Zr3Ge2SiN8 (R3m)

Zr3Ge2SiN8 was built from Sn3Ge2SiN8 (R3m; itself made from Ge3N4 by substitution) by replacing Sn by Zr.

How was it computed?
Structure relaxed by r2SCAN in the program VASP. Also run on that structure: BEEF-vdW (VASP). Relaxed separately: PBEsol (Quantum ESPRESSO) and the machine-learned potential SevenNet-0.

Computing times, on virtual CPUs of a shared Intel Xeon server
Method | k-points | One run
r2SCAN (VASP) | 6×6×6 | not given
r2SCAN (GPAW) | 6×6×6 | 5.7 min on 8 CPUs
PBEsol (Quantum ESPRESSO) | 6×6×6 | not given
BEEF-vdW (VASP) | 6×6×6 | not given
HSE06 (VASP) | 6×6×6 | not given
SevenNet-0 | n/a | under 1 s on 1 CPU
One run is the wall time to compute the 14-atom cell from scratch, at fixed geometry with those k-points, plus any analysis of its bands, orbitals and charges, which differs between methods. HSE06 (VASP) takes its exact exchange from every second k-point along each axis.

A machine-learned potential finds that this structure, once disturbed, distorts and gains at least 61 meV per atom. BEEF-vdW is a GGA with nonlocal correlation for dispersion forces, fitted with surface chemistry in mind. The density of states is a broadened average over interpolated bands, and can be 20% or more from the value at the Fermi level itself.

Where are the atoms?
The crystal is trigonal (R3m). Its primitive cell in fractional coordinates:
a, b, c = 6.088, 6.088, 6.088 Å; α, β, γ = 61.05°, 61.05°, 61.05°
N 0.8737 0.8737 0.8737
N 0.3613 0.8877 0.3613
N 0.3613 0.3613 0.8877
N 0.8877 0.3613 0.3613
N 0.8659 0.8659 0.3931
N 0.3931 0.8659 0.8659
N 0.3738 0.3738 0.3738
N 0.8659 0.3931 0.8659
Si 0.7538 0.7538 0.7538
Ge 0.1291 0.1291 0.1291
Ge 0.4986 0.4986 0.4986
Zr 0.127 0.127 0.6317
Zr 0.6317 0.127 0.127
Zr 0.127 0.6317 0.127

What does the calculation predict?
Formation energy (eV/atom): r2SCAN gives −0.908, PBEsol gives −0.854, SevenNet-0 gives −0.810
Volume per atom (Å³): r2SCAN gives 11.67, PBEsol gives 11.56, SevenNet-0 gives 11.77
Bulk modulus (GPa): SevenNet-0 gives 208
Density of states within 0.4 eV of E_F (states/eV per atom): r2SCAN gives 0.10, PBEsol gives 0.15, BEEF-vdW gives 0.14

It has no band gap in r2SCAN, and the states at the Fermi level are mainly N p.

What is known of its stability?
At 0 K, SevenNet-0 finds no imaginary vibration at the zone centre.